Computed properties of Fe5CoTe6 (R-3)

Fe5CoTe6 was modelled from CrSe (P63/mmc) by replacing Se by Te, then replacing Cr by Co, then replacing 83.3% of the Co by Fe in an ordered pattern.

The geometry is from r2SCAN (our DFT code, 500 eV cutoff) under symmetry constraints. Single-point runs followed with PBEsol+SOC (VASP). Values from the hybrid HSE06 (our DFT code) follow a separate relaxation.

Computing times, on virtual CPUs of a shared AMD EPYC server
Method | k-points | One run
r2SCAN (our DFT code) | 6×6×6 | 2.5 min on 2 CPUs
PBEsol+SOC (VASP) | 6×6×6 | not given
HSE06 (our DFT code) | 6×6×6 | 1.9 min on 16 CPUs
One run is the wall time to compute the 12-atom cell from scratch, at fixed geometry with those k-points, plus any analysis of its bands, orbitals and charges, which differs between methods.

r2SCAN tends to overstate a metal's moments. HSE06 tends to make a metal's bands too wide and its moments too large, so a GGA is often nearer to measurement. The density of states is a broadened average over interpolated bands, and can be 20% or more from the value at the Fermi level itself. Bulk Fe5CoTe6 was computed with parallel spins. At its relaxed geometry under PBEsol, one antiparallel start ends within 15 meV per magnetic atom, so the true order is left open. That test may not hold for r2SCAN, which finds much larger moments. A review of the runs doubts the density of states and band gap from r2SCAN (our DFT code) and r2SCAN (our DFT code, second run), as the run may have ended in a false, metastable or unconverged electronic or spin state.

The crystal is trigonal, R-3 (No. 148, hexagonal axes), with a = 7.344 Å, c = 15.542 Å. Its sites are Fe 3a (0, 0, 0), 6c (0, 0, 0.3267), 6c (0, 0, 0.1694); Co 3b (0, 0, 1/2); Te 18f (0.0040, 0.3361, 0.0842).

At 0 K, r2SCAN finds it unstable, with imaginary vibration at the zone centre (down to 276i cm⁻¹), though PBEsol in our DFT code finds no imaginary vibration at the zone centre. In r2SCAN it is unstable against its elements.

Formation energy (eV/atom): r2SCAN gives 0.080, HSE06 gives −0.168
Spin moment per atom (μB): r2SCAN gives 1.35, HSE06 gives 1.43, PBEsol+SOC gives 1.08
Volume per atom (Å³): r2SCAN gives 20.17, HSE06 gives 21.44
Density of states within 0.4 eV of E_F (states/eV per atom): r2SCAN gives 0.86, HSE06 gives 0.27, PBEsol+SOC gives 1.13

It has no band gap in r2SCAN, and the states at the Fermi level are mainly Fe d and Te p. It has none in HSE06 either. The hybrid HSE06 in the program VASP has no result, as it failed a test of convergence.